Relaxed structures: ScIn2AlN4

One point defect at a time was put into ScIn2AlN4: In vacancy; In interstitial. The perfect cell has 32 atoms. Its lattice was held, and the atoms relaxed.

A neutral In vacancy in ScIn2AlN4 (Amm2), 32-atom cell, spin-polarized, relaxed in r2SCAN:
31
Lattice="0 -6.8707 0 6.7933 -3.4354 4.7584 -6.7933 3.4354 4.7584" pbc="T T T"
N -0.126 -5.339 0.933
N 0 -1.638 1.053
In -1.652 -5.172 2.414
In -1.696 -1.722 2.383
In 1.698 -1.627 2.37
N 5.121 -6.887 3.645
N 1.698 -6.847 3.641
N -5.095 -0.007 3.613
N -1.724 -0.017 3.645
N -5.095 -3.474 3.728
N -1.692 -3.445 3.749
N 5.088 -3.445 3.749
N 1.698 -3.208 3.93
Sc 0.021 -6.832 4.741
Sc 3.376 -6.832 4.741
Al -3.408 -3.521 4.734
Al -0.041 -3.408 4.827
Al 3.438 -3.408 4.827
Sc -6.769 -0.012 4.774
Sc -3.421 -0.012 4.774
N -3.271 -1.904 5.691
N -3.397 -5.074 5.812
N -0.009 -5.02 5.826
N 3.405 -5.02 5.826
N -0.044 -1.795 5.837
N 3.441 -1.795 5.837
In -1.7 -5.158 7.141
In 1.698 -5.164 7.129
In 1.698 -1.737 7.095
In -1.744 -1.737 7.172
Al 0.012 -0.085 9.493

A neutral In vacancy in ScIn2AlN4 (Amm2), 32-atom cell, spin-polarized, relaxed in PBEsol:
31
Lattice="0 -6.8659 0 6.7833 -3.433 4.7311 -6.7833 3.433 4.7311" pbc="T T T"
Sc 0.029 -3.46 0.022
N -0.096 -5.316 0.936
N -0.002 -1.644 1.048
In 1.696 -1.671 2.349
In -1.628 -5.163 2.385
In -1.693 -1.722 2.374
N 1.696 -6.875 3.623
N 5.115 -6.873 3.622
N -5.087 -0.005 3.586
N -1.723 -0.008 3.622
N -5.087 -3.469 3.702
N -1.691 -3.444 3.723
N 5.082 -3.444 3.723
N 1.696 -3.201 3.916
Sc -0.003 -6.827 4.721
Sc 3.394 -6.827 4.721
Al -3.407 -3.5 4.72
Al -6.768 3.366 4.72
Al -0.041 -3.405 4.792
Al 3.433 -3.405 4.792
Sc -3.421 -0.027 4.754
N -3.296 -1.883 5.667
N -3.389 -5.077 5.78
N -0.01 -5.025 5.787
N 3.401 -5.025 5.787
N -0.04 -1.782 5.796
N 3.432 -1.782 5.796
In -1.698 -5.155 7.105
In 1.696 -5.163 7.09
In -1.764 -1.73 7.116
In 1.696 -1.73 7.062

A neutral In interstitial in ScIn2AlN4 (Amm2), 32-atom cell, relaxed in r2SCAN:
33
Lattice="0 -6.8707 0 6.7933 -3.4354 4.7584 -6.7933 3.4354 4.7584" pbc="T T T"
Sc -0.1 -3.435 0.131
N 0.078 -5.357 1.185
N 0.078 -1.514 1.185
In -1.861 -4.813 2.197
In -1.861 -2.058 2.197
Al -0.033 0 2.257
In 1.91 -5 2.351
In 1.91 -1.871 2.351
N 1.494 -6.871 3.438
N -1.506 0 3.374
N -4.779 -3.435 3.492
N 4.802 -3.435 3.506
N 5.091 -6.871 3.579
N 1.625 -3.435 3.742
N -5.127 0 3.716
N -1.672 -3.435 3.941
Sc -3.281 0 4.583
Sc 3.398 -6.871 4.738
Al -3.34 -3.435 4.737
Al 3.303 -3.435 4.703
Al -0.013 -3.435 4.778
Sc -0.011 0 4.902
N -3.373 -5.08 5.684
N 3.267 -4.994 5.676
N 3.267 -1.877 5.676
N -3.373 -1.791 5.684
N 0.03 -5.029 5.807
N 0.03 -1.841 5.807
In -1.706 -5.109 7.033
In -1.706 -1.761 7.033
In 1.716 -5.066 7.102
In 1.716 -1.804 7.102
In 0.03 -6.871 9.083

A neutral In interstitial in ScIn2AlN4 (Amm2), 32-atom cell, relaxed in PBEsol:
33
Lattice="0 -6.8659 0 6.7833 -3.433 4.7311 -6.7833 3.433 4.7311" pbc="T T T"
Sc -0.094 -3.433 0.132
N 0.075 -5.344 1.169
N 0.075 -1.522 1.169
In -1.859 -4.812 2.187
In -1.859 -2.054 2.187
Al -0.033 0 2.244
In 1.906 -4.995 2.338
In 1.906 -1.871 2.338
N 1.495 -6.866 3.432
N -1.506 0 3.367
N -4.784 -3.433 3.464
N 4.809 -3.433 3.48
N 5.086 -6.866 3.57
N 1.627 -3.433 3.723
N -5.119 0 3.702
N -1.675 -3.433 3.917
Sc -3.272 0 4.557
Sc 3.383 -6.866 4.7
Al -3.348 -3.433 4.71
Al 3.308 -3.433 4.674
Al -0.01 -3.433 4.753
Sc -0.015 0 4.884
N -3.371 -5.082 5.645
N 3.267 -5 5.64
N 3.267 -1.866 5.64
N -3.371 -1.784 5.645
N 0.032 -5.029 5.777
N 0.032 -1.837 5.777
In -1.707 -5.101 6.99
In -1.707 -1.765 6.99
In 1.717 -5.059 7.061
In 1.717 -1.807 7.061
In 0.028 -6.866 9.024
